Relaxed structures: Ge3Si7

In Ge3Si7, one Ge atom in 9 (site 1 of 2) was replaced by P, In or Sn. All runs used one cell of 30 atoms, in which the atoms and the lattice relaxed.

Ge3Si7 (C2), relaxed in PBE (VASP):
{"group": "C2", "cell": {"a": 12.394, "b": 5.544, "c": 8.764, "beta": 135.0}, "sites": [["Ge", "2b", 0, 0.4004, 0.5], ["Ge", "4c", 0.0988, 0.9, 0.8999], ["Si", "2a", 0, 0.6399, 0], ["Si", "4c", 0.1046, 0.15, 0.4034], ["Si", "4c", 0.1999, 0.3998, 0.301], ["Si", "4c", 0.2017, 0.6551, 0.7988]]}

P substituting for Ge (site 1 of 2) in Ge3Si7 (C2), 1 in 9, relaxed in PBE (VASP):
30
Lattice="-6.1668 0.0039 -6.1476 6.1866 0.0014 -6.1673 -0.0082 -8.2872 6.161" pbc="T T T"
Si 1.181 -0.818 -9.845
Si 0.606 -4.953 -7.977
Si -3.699 -0.847 -7.377
Ge -1.811 -2.222 -6.745
Si -0.005 -6.311 -6.146
Si 0.054 -0.794 -6.135
P 1.848 -2.207 -5.54
Si -2.443 -3.626 -4.884
Si 3.699 -0.877 -4.947
Si -0.596 -4.964 -4.309
Si 5.551 -2.224 -4.34
Si 1.224 -3.568 -3.715
Ge -3.094 -7.739 -3.076
Ge 3.114 -4.965 -3.111
Ge -3.108 -2.19 -3.055
Si -1.19 -6.355 -2.481
Si 4.986 -3.584 -2.493
Si -1.19 -0.831 -2.484
Si 0.638 -2.192 -1.873
Si 0.624 -7.741 -1.844
Si 2.432 -6.359 -1.259
Si -3.749 -3.589 -1.186
Ge 4.311 -7.737 -0.642
Ge -1.843 -4.965 -0.604
Si 0.015 -3.542 -0.028
Ge -4.338 -7.729 0.628
Ge 1.838 -4.974 0.618
Si -2.422 -6.403 1.234
Si -0.58 -7.736 1.878
Si 1.205 -6.329 2.507

In substituting for Ge (site 1 of 2) in Ge3Si7 (C2), 1 in 9, relaxed in PBE (VASP):
30
Lattice="-6.2418 0.0039 -6.2419 6.2421 -0.0015 -6.2422 0.0034 -8.3306 6.2436" pbc="T T T"
Si 1.253 -0.841 -9.95
Si -3.811 -0.869 -7.509
Ge -1.892 -2.206 -6.903
Si 0.03 -6.31 -6.253
Si -0.105 -0.71 -6.287
In 1.852 -2.221 -5.616
Si -2.453 -3.624 -5.023
Si 3.881 -0.807 -4.941
Si -0.631 -5.005 -4.367
Si 5.663 -2.21 -4.324
Si 1.169 -3.668 -3.614
Ge -3.083 -2.232 -3.154
Ge -3.12 -7.765 -3.101
Ge 3.11 -5.01 -3.087
Si -1.207 -6.384 -2.525
Si 5.034 -3.616 -2.515
Si -1.21 -0.827 -2.519
Si 0.617 -7.759 -1.895
Si -5.609 -5.007 -1.912
Si 0.579 -2.234 -1.841
Si -3.727 -3.697 -1.358
Si 2.483 -6.434 -1.23
Ge 4.418 -7.767 -0.611
Ge -1.838 -5.01 -0.628
Si -0.011 -3.545 0.041
Ge -4.381 -7.78 0.627
Ge 1.863 -4.991 0.626
Si -2.491 -6.392 1.269
Si -0.649 -7.761 1.865
Si 1.203 -6.408 2.492

Sn substituting for Ge (site 1 of 2) in Ge3Si7 (C2), 1 in 9, relaxed in PBE (VASP):
30
Lattice="-6.2306 -0.0004 -6.2306 6.2311 -0.0001 -6.2311 -0.0005 -8.3599 6.2305" pbc="T T T"
Si 1.236 -0.843 -9.939
Si -3.792 -0.872 -7.491
Ge -1.886 -2.229 -6.882
Si -0.108 -0.707 -6.274
Si 0.021 -6.339 -6.239
Sn 1.854 -2.23 -5.609
Si -2.456 -3.644 -5.001
Si 3.873 -0.795 -4.935
Si -0.636 -5.029 -4.356
Si 5.648 -2.227 -4.328
Si 1.167 -3.693 -3.61
Ge -3.116 -7.791 -3.092
Ge 3.114 -5.034 -3.087
Ge -3.088 -2.232 -3.146
Si -1.21 -6.41 -2.517
Si 5.022 -3.626 -2.513
Si -1.209 -0.832 -2.514
Si 0.614 -7.786 -1.897
Si -5.613 -5.034 -1.906
Si 0.588 -2.23 -1.843
Si -3.725 -3.725 -1.361
Si 2.471 -6.451 -1.234
Ge 4.405 -7.785 -0.622
Ge -1.831 -5.032 -0.625
Si -0.008 -3.559 0.026
Ge -4.376 -7.808 0.624
Ge 1.856 -5.011 0.624
Si -2.485 -6.423 1.262
Si -0.647 -7.786 1.872
Si 1.2 -6.425 2.492
